Relaxed structures: Tl2Se3

Films of Tl2Se3 with (010) faces were cut to different thicknesses. Each has the bulk's composition, and bare surfaces. The in-plane lattice was held at the bulk's, and all atoms relaxed.

Tl2Se3 (C2/c), relaxed in r2SCAN (VASP):
{"group": "C2/c", "cell": {"a": 12.795, "b": 6.385, "c": 7.595, "beta": 111.66}, "sites": [["Se", "4e", 0, 0.3464, 0.75], ["Se", "8f", 0.1868, 0.332, 0.0611], ["Tl", "8f", 0.1118, 0.18, 0.4768]]}

Tl2Se3 (C2/c), relaxed in PBEsol (VASP):
{"group": "C2/c", "cell": {"a": 12.133, "b": 6.29, "c": 7.353, "beta": 109.47}, "sites": [["Se", "4e", 0, 0.3693, 0.75], ["Se", "8f", 0.1849, 0.3431, 0.0671], ["Tl", "8f", 0.1093, 0.1642, 0.4697]]}

The (010) surface of Tl2Se3 (C2/c), 6.3 Å film, relaxed in r2SCAN (VASP):
20
Lattice="12.2287 0.2608 0 -1.9423 7.3444 0 0 0 17.6448" pbc="T T F"
Tl 0.156 4.452 6.759
Tl 9.159 6.825 6.759
Se 8.194 1.312 6.988
Se 3.064 2.621 6.988
Se 5.629 1.967 7.149
Tl 6.372 4.932 7.748
Tl 2.943 6.345 7.748
Se 1.933 0.724 7.876
Se 9.325 3.209 7.876
Se -0.486 1.836 8.063
Se -1.457 5.508 9.582
Se 0.962 4.396 9.769
Se 8.354 6.881 9.769
Tl 7.343 1.26 9.897
Tl 3.915 2.673 9.897
Se 4.658 5.639 10.496
Se 7.223 4.984 10.656
Se 2.093 6.293 10.656
Tl 1.127 0.78 10.886
Tl 10.13 3.153 10.886

The (010) surface of Tl2Se3 (C2/c), 6.3 Å film, relaxed in PBEsol (VASP):
20
Lattice="11.9089 -0.0013 0 -2.0428 7.0631 0 0 0 17.6448" pbc="T T F"
Tl 0.052 4.313 6.702
Tl 8.792 6.28 6.702
Se 7.975 1.042 6.958
Se 2.913 2.488 6.958
Se 5.444 1.765 7.052
Tl 6.052 4.666 7.825
Tl 2.793 5.928 7.825
Se 1.833 0.554 7.924
Se 9.055 2.977 7.924
Se -0.511 1.766 8.133
Se -1.532 5.297 9.512
Se 0.811 4.085 9.721
Se 8.033 6.508 9.721
Tl 7.073 1.134 9.819
Tl 3.814 2.396 9.819
Se 4.422 5.297 10.593
Se 6.953 4.574 10.687
Se 1.891 6.02 10.687
Tl 1.074 0.782 10.943
Tl 9.814 2.748 10.943

The (010) surface of Tl2Se3 (C2/c), 9.4 Å film, relaxed in r2SCAN (VASP):
30
Lattice="12.2287 0.2608 0 -1.9423 7.3444 0 0 0 20.7894" pbc="T T F"
Se 8.236 1.347 6.621
Se 3.021 2.586 6.621
Se 5.629 1.967 6.742
Tl 0.135 4.456 6.87
Tl 9.18 6.822 6.87
Tl 6.382 4.739 7.747
Tl 2.933 6.539 7.747
Se 1.983 0.809 7.808
Se 9.275 3.124 7.808
Se -0.486 1.836 8.059
Tl 7.319 1.188 9.731
Tl 3.938 2.745 9.731
Se -1.457 5.508 9.852
Se 1.036 4.609 9.963
Se 8.28 6.669 9.963
Se 7.15 4.739 10.826
Se 2.165 6.538 10.826
Se 4.658 5.639 10.937
Tl 1.205 1.058 11.058
Tl 10.052 2.875 11.058
Se 5.629 1.967 12.73
Se 8.097 0.939 12.981
Se 3.16 2.994 12.981
Tl 0.268 4.608 13.042
Tl 9.047 6.669 13.042
Tl 6.249 4.586 13.92
Tl 3.066 6.691 13.92
Se -0.486 1.836 14.047
Se 2.122 1.216 14.169
Se 9.136 2.717 14.169

The (010) surface of Tl2Se3 (C2/c), 9.4 Å film, relaxed in PBEsol (VASP):
30
Lattice="11.9089 -0.0013 0 -2.0428 7.0631 0 0 0 20.7894" pbc="T T F"
Se 8.025 1.147 6.608
Se 2.862 2.384 6.608
Se 5.444 1.765 6.669
Tl 0.025 4.286 6.815
Tl 8.82 6.307 6.815
Se 1.871 0.615 7.901
Se 9.016 2.916 7.901
Tl 6.029 4.471 7.862
Tl 2.816 6.123 7.862
Se -0.511 1.766 8.233
Tl 7.106 1.004 9.625
Tl 3.781 2.527 9.625
Se -1.532 5.297 9.674
Se 0.91 4.318 9.888
Se 7.934 6.275 9.888
Se 6.865 4.318 10.901
Se 1.98 6.276 10.901
Se 4.422 5.297 11.115
Tl 1.152 1.004 11.164
Tl 9.735 2.526 11.164
Se 5.444 1.765 12.557
Se 7.826 0.614 12.888
Se 3.062 2.916 12.888
Tl 0.074 4.471 12.928
Tl 8.77 6.122 12.928
Tl 5.979 4.286 13.974
Tl 2.865 6.308 13.974
Se -0.511 1.766 14.121
Se 2.071 1.147 14.181
Se 8.816 2.383 14.181

The (010) surface of Tl2Se3 (C2/c), 12.6 Å film, relaxed in r2SCAN (VASP):
40
Lattice="12.2287 0.2608 0 -1.9423 7.3444 0 0 0 23.9339" pbc="T T F"
Tl 0.14 4.467 6.719
Tl 9.176 6.811 6.719
Se 8.194 1.271 6.819
Se 3.064 2.662 6.819
Se 5.629 1.967 6.946
Tl 6.35 4.857 7.711
Tl 2.965 6.421 7.711
Se 1.973 0.789 7.789
Se 9.285 3.144 7.789
Se -0.486 1.836 7.967
Se -1.457 5.508 9.613
Se 1.004 4.496 9.748
Se 8.311 6.782 9.748
Tl 7.286 1.263 9.881
Tl 3.972 2.67 9.881
Se 7.206 4.892 10.701
Se 4.658 5.639 10.702
Se 2.109 6.386 10.701
Tl 1.122 0.943 10.855
Tl 10.136 2.99 10.855
Tl 0.151 4.615 13.079
Tl 9.165 6.662 13.079
Se 8.177 1.219 13.232
Se 5.629 1.967 13.232
Se 3.08 2.714 13.232
Tl 6.314 4.935 14.053
Tl 3.001 6.342 14.053
Se 1.975 0.824 14.186
Se 9.283 3.109 14.186
Se -0.486 1.836 14.32
Se -1.457 5.508 15.967
Se 1.002 4.461 16.145
Se 8.314 6.816 16.145
Tl 7.322 1.184 16.223
Tl 3.936 2.749 16.223
Se 4.658 5.639 16.988
Se 7.223 4.943 17.115
Se 2.093 6.334 17.115
Tl 1.111 0.795 17.214
Tl 10.147 3.138 17.214

The (010) surface of Tl2Se3 (C2/c), 12.6 Å film, relaxed in PBEsol (VASP):
40
Lattice="11.9089 -0.0013 0 -2.0428 7.0631 0 0 0 23.9339" pbc="T T F"
Tl 0.023 4.327 6.736
Tl 8.822 6.266 6.736
Se 7.974 1.023 6.802
Se 2.913 2.507 6.802
Se 5.444 1.765 6.852
Se 1.883 0.636 7.9
Se 9.004 2.894 7.9
Tl 5.992 4.565 7.859
Tl 2.853 6.028 7.859
Se -0.511 1.766 8.136
Se -1.532 5.297 9.575
Tl 7.034 1.085 9.83
Tl 3.853 2.445 9.83
Se 0.892 4.258 9.756
Se 7.952 6.335 9.756
Se 6.904 4.432 10.847
Se 1.941 6.161 10.847
Tl 1.058 0.948 10.988
Tl 9.829 2.582 10.988
Se 4.422 5.297 10.965
Tl 0.037 4.48 12.946
Tl 8.808 6.114 12.946
Se 5.444 1.765 12.969
Se 7.925 0.901 13.087
Se 2.962 2.63 13.087
Tl 6.013 4.617 14.104
Tl 2.832 5.976 14.104
Se 1.914 0.727 14.177
Se 8.974 2.804 14.177
Se -0.511 1.766 14.359
Se -1.532 5.297 15.798
Se 0.862 4.168 16.034
Se 7.983 6.426 16.034
Tl 7.013 1.034 16.075
Tl 3.874 2.497 16.075
Se 6.953 4.555 17.131
Se 4.422 5.297 17.082
Se 1.892 6.039 17.131
Tl 1.044 0.796 17.198
Tl 9.843 2.735 17.198
